Relaxed structures: Y4Au3Zn

In Y4Au3Zn, one Zn atom in 4 was replaced by Mg, Ni or Sn. All runs used one cell of 32 atoms, in which the atoms and the lattice relaxed.

Y4Au3Zn (P4/mmm), relaxed in r2SCAN:
{"group": "P4/mmm", "cell": {"a": 3.582, "c": 14.285}, "sites": [["Au", "1c", 0.5, 0.5, 0], ["Au", "2h", 0.5, 0.5, 0.2545], ["Y", "2g", 0, 0, 0.1263], ["Y", "2g", 0, 0, 0.3765], ["Zn", "1d", 0.5, 0.5, 0.5]]}

Y4Au3Zn (P4/mmm), relaxed in HSE06:
{"group": "P4/mmm", "cell": {"a": 3.593, "c": 14.341}, "sites": [["Au", "1c", 0.5, 0.5, 0], ["Au", "2h", 0.5, 0.5, 0.2547], ["Y", "2g", 0, 0, 0.1261], ["Y", "2g", 0, 0, 0.3758], ["Zn", "1d", 0.5, 0.5, 0.5]]}

Mg substituting for Zn in Y4Au3Zn (P4/mmm), 1 in 4, relaxed in r2SCAN:
{"group": "I4/mmm", "cell": {"a": 7.19, "c": 28.647}, "sites": [["Au", "4d", 0, 0.5, 0.25], ["Au", "4e", 0, 0, 0.128], ["Au", "4e", 0, 0, 0.2464], ["Au", "4e", 0, 0, 0.383], ["Au", "8g", 0, 0.5, 0.1237], ["Mg", "2b", 0, 0, 0.5], ["Y", "16m", 0.2443, 0.2443, 0.0633], ["Y", "16m", 0.2469, 0.2469, 0.3127], ["Zn", "2a", 0, 0, 0], ["Zn", "4c", 0, 0.5, 0]]}

Mg substituting for Zn in Y4Au3Zn (P4/mmm), 1 in 4, relaxed in PBEsol:
{"group": "I4/mmm", "cell": {"a": 7.114, "c": 28.333}, "sites": [["Au", "4d", 0, 0.5, 0.25], ["Au", "4e", 0, 0, 0.1282], ["Au", "4e", 0, 0, 0.246], ["Au", "4e", 0, 0, 0.3828], ["Au", "8g", 0, 0.5, 0.1236], ["Mg", "2b", 0, 0, 0.5], ["Y", "16m", 0.2442, 0.2442, 0.063], ["Y", "16m", 0.2465, 0.2465, 0.3128], ["Zn", "2a", 0, 0, 0], ["Zn", "4c", 0, 0.5, 0]]}

Mg substituting for Zn in Y4Au3Zn (P4/mmm), 1 in 4, relaxed in HSE06:
{"group": "I4/mmm", "cell": {"a": 7.212, "c": 28.748}, "sites": [["Au", "4d", 0, 0.5, 0.25], ["Au", "4e", 0, 0, 0.1268], ["Au", "4e", 0, 0, 0.2469], ["Au", "4e", 0, 0, 0.3819], ["Au", "8g", 0, 0.5, 0.1235], ["Mg", "2b", 0, 0, 0.5], ["Y", "16m", 0.2453, 0.2453, 0.0634], ["Y", "16m", 0.2476, 0.2476, 0.3126], ["Zn", "2a", 0, 0, 0], ["Zn", "4c", 0, 0.5, 0]]}

Ni substituting for Zn in Y4Au3Zn (P4/mmm), 1 in 4, relaxed in r2SCAN:
{"group": "I4/mmm", "cell": {"a": 7.135, "c": 28.514}, "sites": [["Au", "4d", 0, 0.5, 0.25], ["Au", "4e", 0, 0, 0.1214], ["Au", "4e", 0, 0, 0.2517], ["Au", "4e", 0, 0, 0.3736], ["Au", "8g", 0, 0.5, 0.1217], ["Ni", "2b", 0, 0, 0.5], ["Y", "16m", 0.2453, 0.2453, 0.4395], ["Y", "16m", 0.2483, 0.2483, 0.1865], ["Zn", "2a", 0, 0, 0], ["Zn", "4c", 0, 0.5, 0]]}

Ni substituting for Zn in Y4Au3Zn (P4/mmm), 1 in 4, relaxed in PBEsol:
{"group": "I4/mmm", "cell": {"a": 7.058, "c": 28.242}, "sites": [["Au", "4d", 0, 0.5, 0.25], ["Au", "4e", 0, 0, 0.1198], ["Au", "4e", 0, 0, 0.2532], ["Au", "4e", 0, 0, 0.3726], ["Au", "8g", 0, 0.5, 0.1216], ["Ni", "2b", 0, 0, 0.5], ["Y", "16m", 0.2446, 0.2446, 0.4397], ["Y", "16m", 0.2472, 0.2472, 0.1865], ["Zn", "2a", 0, 0, 0], ["Zn", "4c", 0, 0.5, 0]]}

Ni substituting for Zn in Y4Au3Zn (P4/mmm), 1 in 4, relaxed in HSE06:
{"group": "I4/mmm", "cell": {"a": 7.158, "c": 28.611}, "sites": [["Au", "4d", 0, 0.5, 0.25], ["Au", "4e", 0, 0, 0.1211], ["Au", "4e", 0, 0, 0.2523], ["Au", "4e", 0, 0, 0.373], ["Au", "8g", 0, 0.5, 0.1214], ["Ni", "2b", 0, 0, 0.5], ["Y", "16m", 0.245, 0.245, 0.4391], ["Y", "16m", 0.2481, 0.2481, 0.1866], ["Zn", "2a", 0, 0, 0], ["Zn", "4c", 0, 0.5, 0]]}

Sn substituting for Zn in Y4Au3Zn (P4/mmm), 1 in 4, relaxed in r2SCAN:
{"group": "I4/mmm", "cell": {"a": 7.171, "c": 28.884}, "sites": [["Au", "4d", 0, 0.5, 0.25], ["Au", "4e", 0, 0, 0.1241], ["Au", "4e", 0, 0, 0.2498], ["Au", "4e", 0, 0, 0.3729], ["Au", "8g", 0, 0.5, 0.1233], ["Sn", "2b", 0, 0, 0.5], ["Y", "16m", 0.2458, 0.2458, 0.0639], ["Y", "16m", 0.25, 0.25, 0.1876], ["Zn", "2a", 0, 0, 0], ["Zn", "4c", 0, 0.5, 0]]}

Sn substituting for Zn in Y4Au3Zn (P4/mmm), 1 in 4, relaxed in PBEsol:
{"group": "I4/mmm", "cell": {"a": 7.099, "c": 28.513}, "sites": [["Au", "4d", 0, 0.5, 0.25], ["Au", "4e", 0, 0, 0.1247], ["Au", "4e", 0, 0, 0.2488], ["Au", "4e", 0, 0, 0.3752], ["Au", "8g", 0, 0.5, 0.1236], ["Sn", "2b", 0, 0, 0.5], ["Y", "16m", 0.2455, 0.2455, 0.0633], ["Y", "16m", 0.2492, 0.2492, 0.3126], ["Zn", "2a", 0, 0, 0], ["Zn", "4c", 0, 0.5, 0]]}

Sn substituting for Zn in Y4Au3Zn (P4/mmm), 1 in 4, relaxed in HSE06:
{"group": "I4/mmm", "cell": {"a": 7.191, "c": 29.008}, "sites": [["Au", "4d", 0, 0.5, 0.25], ["Au", "4e", 0, 0, 0.1235], ["Au", "4e", 0, 0, 0.2504], ["Au", "4e", 0, 0, 0.3725], ["Au", "8g", 0, 0.5, 0.1232], ["Sn", "2b", 0, 0, 0.5], ["Y", "16m", 0.2462, 0.2462, 0.0644], ["Y", "16m", 0.2497, 0.2497, 0.1878], ["Zn", "2a", 0, 0, 0], ["Zn", "4c", 0, 0.5, 0]]}
